Crystal record: GeV2Te4 (I-4m2)

This crystal was derived from GeSb2Se4 (I-4m2; itself made from GeSb2Te4 by substitution) by replacing Se by Te, then replacing Sb by V.

How was it computed?
The geometry is from PBEsol (VASP, 500 eV cutoff) under symmetry constraints. Values from the machine-learned potential PET-OMat-S follow a separate relaxation.

Computing times, on virtual CPUs of a shared server
Method | k-points | One run
PBEsol (VASP) | 9×9×9 | 3.6 min on 6 CPUs
PET-OMat-S | n/a | under 1 s on 1 CPU
One run is the wall time to compute the 7-atom cell from scratch, at fixed geometry with those k-points, plus any analysis of its bands, orbitals and charges, which differs between methods.

A machine-learned potential finds that this structure, once disturbed, distorts and gains at least 13 meV per atom. The density of states is a broadened average over interpolated bands, and can be 20% or more from the value at the Fermi level itself. The spins were started parallel, and another order may lie lower.

Where are the atoms?
The crystal is tetragonal (I-4m2). Its primitive cell in POSCAR format:
GeV2Te4
1.0
-2.7889 2.7889 5.6104
2.7889 -2.7889 5.6104
2.7889 2.7889 -5.6104
Ge Te V
1 4 2
Direct
0 0 0
0.4934 0.9934 0.5
0.2598 0.2598 0
0.0066 0.5066 0.5
0.7402 0.7402 0
0.5 0.5 0
0.25 0.75 0.5

What does the calculation predict?
Method | Formation energy (eV/atom) | Spin moment per atom (μB) | Volume per atom (Å³) | Density of states at E_F (states/eV per atom)
PBEsol | −0.045 | 0.57 | 24.94 | 0.71
PET-OMat-S | −0.076 | n/a | 26.28 | n/a

It has no band gap in PBEsol, and the states at the Fermi level are mainly V d.

What is known of its stability?
At 0 K, PET-OMat-S finds it unstable, with imaginary vibration at the zone centre (down to 41i cm⁻¹).